Relaxed structures: HgZn3Se2Te2

A uniaxial stress strained HgZn3Se2Te2 along [100]. Positive strain is tensile. Indices refer to the conventional cell of the ordered crystal (Pmm2). On the tetragonal axes of the simpler crystal in which Se and Te aren't told apart, [100] is of the type <100>. The atoms and the rest of the lattice relaxed, so that the only stress is the imposed one.

HgZn3Se2Te2 (Pmm2), +0.5% uniaxial strain along [100], relaxed in PBEsol (VASP):
{"group": "Pmm2", "cell": {"a": 4.231, "b": 4.232, "c": 11.934}, "sites": [["Hg", "1d", 0.5, 0.5, 0.5082], ["Se", "1b", 0, 0.5, 0.1194], ["Se", "1b", 0, 0.5, 0.6434], ["Te", "1c", 0.5, 0, 0.3575], ["Te", "1c", 0.5, 0, 0.8804], ["Zn", "1a", 0, 0, 0.2302], ["Zn", "1a", 0, 0, 0.7521], ["Zn", "1d", 0.5, 0.5, 0.0087]]}

HgZn3Se2Te2 (Pmm2), +1% uniaxial strain along [100], relaxed in PBEsol (VASP):
{"group": "Pmm2", "cell": {"a": 4.231, "b": 4.253, "c": 11.896}, "sites": [["Hg", "1d", 0.5, 0.5, 0.508], ["Se", "1b", 0, 0.5, 0.1196], ["Se", "1b", 0, 0.5, 0.6436], ["Te", "1c", 0.5, 0, 0.3577], ["Te", "1c", 0.5, 0, 0.8807], ["Zn", "1a", 0, 0, 0.23], ["Zn", "1a", 0, 0, 0.7519], ["Zn", "1d", 0.5, 0.5, 0.0085]]}

HgZn3Se2Te2 (Pmm2), +1.5% uniaxial strain along [100], relaxed in PBEsol (VASP):
{"group": "Pmm2", "cell": {"a": 4.231, "b": 4.274, "c": 11.858}, "sites": [["Hg", "1d", 0.5, 0.5, 0.5077], ["Se", "1b", 0, 0.5, 0.1198], ["Se", "1b", 0, 0.5, 0.6439], ["Te", "1c", 0.5, 0, 0.3579], ["Te", "1c", 0.5, 0, 0.8809], ["Zn", "1a", 0, 0, 0.2297], ["Zn", "1a", 0, 0, 0.7517], ["Zn", "1d", 0.5, 0.5, 0.0084]]}

HgZn3Se2Te2 (Pmm2), +1.5% uniaxial strain along [100], relaxed in r2SCAN (GPAW):
{"group": "Pmm2", "cell": {"a": 4.248, "b": 4.287, "c": 11.936}, "sites": [["Hg", "1d", 0.5, 0.5, 0.5074], ["Se", "1b", 0, 0.5, 0.1194], ["Se", "1b", 0, 0.5, 0.6451], ["Te", "1c", 0.5, 0, 0.3566], ["Te", "1c", 0.5, 0, 0.8813], ["Zn", "1a", 0, 0, 0.2292], ["Zn", "1a", 0, 0, 0.7528], ["Zn", "1d", 0.5, 0.5, 0.0081]]}

HgZn3Se2Te2 (Pmm2), +1.5% uniaxial strain along [100], other dimensions held, relaxed in PBEsol (VASP):
{"group": "Pmm2", "cell": {"a": 4.231, "b": 4.274, "c": 11.971}, "sites": [["Hg", "1d", 0.5, 0.5, 0.5076], ["Se", "1b", 0, 0.5, 0.1198], ["Se", "1b", 0, 0.5, 0.6437], ["Te", "1c", 0.5, 0, 0.358], ["Te", "1c", 0.5, 0, 0.8809], ["Zn", "1a", 0, 0, 0.23], ["Zn", "1a", 0, 0, 0.7518], ["Zn", "1d", 0.5, 0.5, 0.0083]]}
